Relaxed structures: Hf2Ag

In Hf2Ag at 1.5 GPa, every Hf atom was replaced by Ti or Zr. Each began in the structure of Hf2Ag, and the atoms and the lattice relaxed at 1.5 GPa within its symmetry.

Hf2Ag (I4/mmm), at 1.5 GPa, relaxed in RPBE (GPAW):
{"group": "I4/mmm", "cell": {"a": 3.238, "c": 12.069}, "sites": [["Ag", "2a", 0, 0, 0], ["Hf", "4e", 0, 0, 0.3348]]}

Hf2Ag (I4/mmm), at 1.5 GPa, relaxed in rev-vdW-DF2 (CP2K):
{"group": "I4/mmm", "cell": {"a": 3.202, "c": 11.823}, "sites": [["Ag", "2a", 0, 0, 0], ["Hf", "4e", 0, 0, 0.3356]]}

Ti2Ag (I4/mmm), at 1.5 GPa, relaxed in RPBE (GPAW):
{"group": "I4/mmm", "cell": {"a": 2.957, "c": 12.083}, "sites": [["Ag", "2a", 0, 0, 0], ["Ti", "4e", 0, 0, 0.3277]]}
